Computed properties of TlAg3 (Fm-3m)

TlAg3 was derived from Tl (Im-3m) by replacing 75% of the Tl by Ag in an ordered pattern.

PBEsol: plane-wave DFT (VASP), gave the structure
MACE-MPA-0: machine-learned potential, relaxed for itself

Computing times, on virtual CPUs of a shared server
Method | k-points | Work | Runs | Total CPU time
PBEsol (VASP) | 8×8×8 | 5 cells of 4 atoms, relaxed, some with phonons and elastic constants | 67 | 61 min
MACE-MPA-0 | n/a | 5 cells of 4 atoms, relaxed, some with phonons and elastic constants | 57 | 1.8 min
This crystal was computed as one of a series. A total includes any relaxation, mostly from another method's geometry, and further runs for band edges, spin states, other properties or references, whose cells and meshes can differ.

A machine-learned potential finds that this structure, once disturbed, distorts and gains at least 28 meV per atom. The density of states is a broadened average over interpolated bands, and can be 20% or more from the value at the Fermi level itself.

The crystal is cubic, Fm-3m (No. 225), with a = 6.673 Å. Its sites are Ag 8c (1/4, 1/4, 1/4), 4b (0, 0, 1/2); Tl 4a (0, 0, 0).

At 0 K, PBEsol finds almost no stiffness against one strain. In PBEsol it is unstable against its elements.

Formation energy (eV/atom): PBEsol gives 0.097, MACE-MPA-0 gives 0.096
Volume per atom (Å³): PBEsol gives 18.57, MACE-MPA-0 gives 20.04
Density of states within 0.4 eV of E_F (states/eV per atom): PBEsol gives 0.28

It has no band gap in PBEsol.